Crystal record: LaAl3O6 (P3m1)

LaAl3O6 was modelled from LaY3O6 (P3m1; itself made from Y2O3 by substitution) by replacing Y by Al.

Method
Our DFT code relaxed the cell in PBEsol, with our DFT code's soft PAW datasets, plane waves to 420 eV, Gaussian smearing of 0.1 eV. That geometry also served for the hybrid HSE06 (our DFT code). A copy was also relaxed with the machine-learned potential MACE-MPA-0.

Computing times, on virtual CPUs of a shared Intel Xeon (Granite Rapids) server
Method | k-points | One run
PBEsol (our DFT code) | 11×11×3 | 80 s on 1 CPU
r2SCAN (VASP) | 11×11×3 | not given
HSE06 (our DFT code) | 6×6×2 | 4.2 min on 1 CPU
MACE-MPA-0 | n/a | under 1 s on 1 CPU
One run is the wall time to compute the 10-atom cell from scratch, at fixed geometry with those k-points, plus any analysis of its bands, orbitals and charges, which differs between methods.

The cell's proportions changed by 35% as it relaxed. A machine-learned potential finds that this structure, once disturbed, distorts and gains at least 212 meV per atom.

Structure
The crystal is trigonal (P3m1). Its primitive cell in JSON:
{"lattice_angstrom": [[-3.1647, 0.0, 0.0], [1.5823, 2.7407, 0.0], [0.0, 0.0, -13.4607]], "species": ["O", "O", "O", "O", "O", "O", "Al", "Al", "Al", "La"], "fractional": [[0.6667, 0.3333, 0.8212], [0.3333, 0.6667, 0.6641], [0.0, 0.0, 0.9561], [0.6667, 0.3333, 0.2833], [0.3333, 0.6667, 0.1273], [0.0, 0.0, 0.4977], [0.6667, 0.3333, 0.6903], [0.3333, 0.6667, 0.9035], [0.6667, 0.3333, 0.1531], [0.3333, 0.6667, 0.4034]]}

Stability
At 0 K, MACE-MPA-0 finds almost no stiffness against one strain.

Properties
Property | Method and value
Band gap (eV) | PBEsol gives 2.44, HSE06 gives 3.84
Formation energy (eV/atom) | PBEsol gives −2.681
Volume per atom (Å³) | PBEsol gives 11.68, MACE-MPA-0 gives 12.10
Harmonic-mean electron mass (m_e) | PBEsol gives 1.524

In PBEsol the gap is indirect; the valence edge is mainly O p; the conduction edge is mainly La d and O p.